Relaxed structures: ZrC

In ZrC at 10 GPa, every Zr atom was replaced by Ti or Ta. Each began in the structure of ZrC, and the atoms and the lattice relaxed at 10 GPa within its symmetry.

TiC (P63/mmc), at 10 GPa, relaxed in r2SCAN:
{"group": "P6_3/mmc", "cell": {"a": 3.106, "c": 4.674}, "sites": [["C", "2a", 0, 0, 0], ["Ti", "2c", "1/3", "2/3", 0.25]]}

TaC (P63/mmc), at 10 GPa, relaxed in r2SCAN:
{"group": "P6_3/mmc", "cell": {"a": 3.066, "c": 5.296}, "sites": [["C", "2a", 0, 0, 0], ["Ta", "2c", "1/3", "2/3", 0.25]]}
